Computed properties of CuMnO2 (P4/mmm)

CuMnO2 was built from PdNiO2 (P4/mmm; itself made from NiO by substitution) by replacing Ni by Mn, then replacing Pd by Cu.

VASP relaxed the cell in PBE, with PBE PAW potentials (O, Mn_pv, Cu), a 520 eV cutoff, Gaussian smearing of 0.1 eV. A copy was also relaxed with the machine-learned potential CHGNet 0.3.0.

Computing times, on virtual CPUs of a shared server
Method | k-points | One run
PBE (VASP) | 9×9×9 | 3.3 min on 2 CPUs
CHGNet 0.3.0 | n/a | under 1 s on 1 CPU
One run is the wall time to compute the 8-atom cell from scratch, at fixed geometry with those k-points, plus any analysis of its bands, orbitals and charges, which differs between methods.

A machine-learned potential finds that this structure, once disturbed, distorts and gains at least 32 meV per atom. PBE often misses the gap of magnetic compounds like this one. The formation energy's elemental references include antiferromagnetic fcc Mn. The density of states is a broadened average over interpolated bands, and can be 20% or more from the value at the Fermi level itself. Bulk CuMnO2 was computed with one antiparallel order, which can lower its symmetry. At its relaxed geometry under PBE, the parallel order ends about 135 meV per magnetic atom higher, and no other order was tried.

The crystal is tetragonal, P4/mmm (No. 123), with a = 2.907 Å, c = 4.984 Å. Its sites are O 1b (0, 0, 1/2), 1c (1/2, 1/2, 0); Mn 1d (1/2, 1/2, 1/2); Cu 1a (0, 0, 0).

At 0 K, CHGNet 0.3.0 finds it unstable, with imaginary vibration at the zone centre (down to 78i cm⁻¹).

Method | Formation energy (eV/atom) | Volume per atom (Å³) | Bulk modulus (GPa) | Density of states within 0.4 eV of E_F (states/eV per atom)
PBE | −0.959 | 10.53 | n/a | 0.35
CHGNet 0.3.0 | n/a | 10.46 | 135 | n/a

It has no band gap in PBE, and the states at the Fermi level are mainly Cu d and O p.

A sample of this composition has been made, with a cell that fits P-1 (Lawler et al., 2021).